Al2HgSn (Cm)

Al2HgSn was built from In3Sn (C2/m) by replacing In by Pb, then replacing 33.3% of the Pb by Hg in an ordered pattern, then replacing Pb by Al.

PBEsol: plane-wave DFT, gave the structure

Computing times, on virtual CPUs of a shared Intel Xeon (Granite Rapids) server
Method | k-points | One run
PBEsol | 12×12×3 | 54 s on 1 CPU
One run is the wall time to compute the 4-atom cell from scratch, at fixed geometry with those k-points, plus any analysis of its bands, orbitals and charges, which differs between methods.

The density of states is a broadened average over interpolated bands, and can be 20% or more from the value at the Fermi level itself. In a related crystal, the mean Fermi velocity still moved on a denser k-mesh. The Fermi velocity is from interpolated bands, which at times puts it 10 to 20% too low.

The crystal is monoclinic (Cm). Its primitive cell in JSON:
{"lattice_angstrom": [[2.7753, -1.5687, -0.3976], [2.7753, 1.5687, -0.3976], [-4.3063, 0.0, 10.2233]], "species": ["Hg", "Al", "Al", "Sn"], "fractional": [[0.5876, 0.5876, 0.7169], [0.029, 0.029, 0.4889], [0.4807, 0.4807, 0.2724], [0.9027, 0.9027, 0.0218]]}

Method | Formation energy (eV/atom) | Volume per atom (Å³) | Density of states at E_F (states/eV per atom) | Mean Fermi velocity (10⁵ m/s)
PBEsol | 0.080 | 20.91 | 0.44 | 10.1

It has no band gap in PBEsol.

The machine-learned potential MACE-MPA-0 relaxes the crystal into a higher symmetry, or very nearly so. In PBEsol it is unstable against its elements.